Computed properties of AuPdSb (F-43m)

This crystal was modelled from AuSnSb (F-43m) by replacing Sn by Pd.

Method
Our DFT code relaxed the cell in r2SCAN, with our DFT code's soft PAW datasets, plane waves to 500 eV, Gaussian smearing of 0.1 eV. That geometry also served for RPA@r2SCAN (VASP). A copy was also relaxed with the hybrid HSE06 (our DFT code) and PBEsol (VASP).

Computing times, on virtual CPUs of a shared AMD EPYC server
Method | k-points | One run
r2SCAN (our DFT code) | 10×10×10 | 32 s on 1 CPU
r2SCAN (VASP) | 10×10×10 | not given
PBEsol (VASP) | 10×10×10 | not given
MS-B86bl (VASP) | 10×10×10 | not given
rSCAN (GPAW) | 10×10×10 | not given
HSE06 (our DFT code) | 8×8×8 | 36 s on 4 CPUs
RPA@r2SCAN (VASP) | n/a | not given
One run is the wall time to compute the 3-atom cell from scratch, at fixed geometry with those k-points, plus any analysis of its bands, orbitals and charges, which differs between methods. The RPA's time for a cell covers about twenty starts of its program, on the primitive cell and several k-meshes, which count as one run.

A machine-learned potential finds that this structure, once disturbed, distorts and gains at least 88 meV per atom. The RPA's numerical error is about 5 meV per atom in a crystal with a clear gap and 15 in one without, or at times three times that, so it doesn't resolve smaller differences. The Fermi velocity is from interpolated bands, which at times puts it 10 to 20% too low. HSE06 tends to make a metal's bands too wide and its moments too large, so a GGA is often nearer to measurement. The density of states is a broadened average over interpolated bands, and can be 20% or more from the value at the Fermi level itself.

Structure
The crystal is cubic (F-43m). Its primitive cell in extended XYZ format, in Å:
3
Lattice="0 3.1754 3.1754 3.1754 0 3.1754 3.1754 3.1754 0" pbc="T T T"
Pd 4.763 4.763 4.763
Sb 1.588 1.588 1.588
Au 0 0 0

Properties
Formation energy (eV/atom): r2SCAN gives −0.034, HSE06 gives −0.110, PBEsol gives −0.038, RPA@r2SCAN gives 0.000
Volume per atom (Å³): r2SCAN gives 21.35, HSE06 gives 21.18, PBEsol gives 20.84
Density of states at E_F (states/eV per atom): r2SCAN gives 0.45, HSE06 gives 0.38, PBEsol gives 0.46
Highest phonon at Γ (cm⁻¹): r2SCAN gives 152, HSE06 gives 156, PBEsol gives 159
Mean Fermi velocity (10⁵ m/s): r2SCAN gives 8.4, HSE06 gives 10.3, PBEsol gives 8.1

It has no band gap in r2SCAN. It has none in HSE06 either.

Stability
At 0 K, r2SCAN finds no imaginary vibration at the zone centre, though PBEsol finds it unstable against strain.